TiCr2Ga5 (I4/mmm)

TiCr2Ga5 was modelled from TiMn2Ga5 (I4/mmm) by replacing Mn by Cr.

How was it computed?
VASP relaxed the cell in r2SCAN, with PBE PAW potentials (Ti_sv, Cr, Ga_d), a 500 eV cutoff, Gaussian smearing of 0.1 eV. A copy was also relaxed with PBEsol (VASP) and the machine-learned potential PET-OMat-S.

Computing times, on virtual CPUs of a shared Intel Xeon server
Method | k-points | One run
r2SCAN (VASP) | 10×10×10 | not given
PBEsol (VASP) | 10×10×10 | not given
PET-OMat-S | n/a | under 1 s on 1 CPU
PBEsol+DMFT (w2dynamics) | 10×10×10 | 14 min on 8 CPUs
One run is the wall time to compute the 8-atom cell from scratch, at fixed geometry with those k-points, plus any analysis of its bands, orbitals and charges, which differs between methods. DMFT's k-points and times are for primitive cells, which can have fewer atoms, and one run covers its bands and all the iterations of its loop.

r2SCAN tends to overstate a metal's moments. The density of states is a broadened average over interpolated bands, and can be 20% or more from the value at the Fermi level itself. Bulk TiCr2Ga5 was computed with parallel spins. At its relaxed geometry under PBEsol, one antiparallel start ends about 70 meV per magnetic atom lower, so the moment, gap and stability given are not the ground state's. That test may not hold for r2SCAN, which finds much larger moments.

Where are the atoms?
{"space_group": "I4/mmm (No. 139)", "abc_angstrom": [3.926, 3.926, 15.734], "angles": [90, 90, 90], "sites": [["Ti", "2a", 0, 0, 0], ["Cr", "4e", 0, 0, 0.2392], ["Ga", "2b", 0, 0, 0.5], ["Ga", "8g", 0, 0.5, 0.1308]]}

What is known of its stability?
At 0 K, PET-OMat-S finds no imaginary vibration in a supercell of 32 atoms.

What does the calculation predict?
Formation energy (eV/atom): r2SCAN gives −0.202, PBEsol gives −0.160, PET-OMat-S gives −0.103
Spin moment per atom (μB): r2SCAN gives 0.83, PBEsol gives 0.40
Volume per atom (Å³): r2SCAN gives 15.16, PBEsol gives 14.11, PET-OMat-S gives 15.15
Bulk modulus (GPa): PET-OMat-S gives 69
Density of states at E_F (states/eV per atom): r2SCAN gives 0.38, PBEsol gives 0.80

It has no band gap in r2SCAN, and the states at the Fermi level are mainly Cr d and Ti d. Dynamical mean-field theory (PBEsol+DMFT in w2dynamics; U = 4.5 eV and J = 0.7 eV on Cr d; U = 3.7 eV and J = 0.57 eV on Ti d) describes the paramagnet at 600 K. Such results depend on U and J. The paramagnet is a bad metal, in which d electrons of Cr scatter too strongly to form quasiparticles, so it has no mass enhancement. It has unscreened d moments of up to 3.1 μB.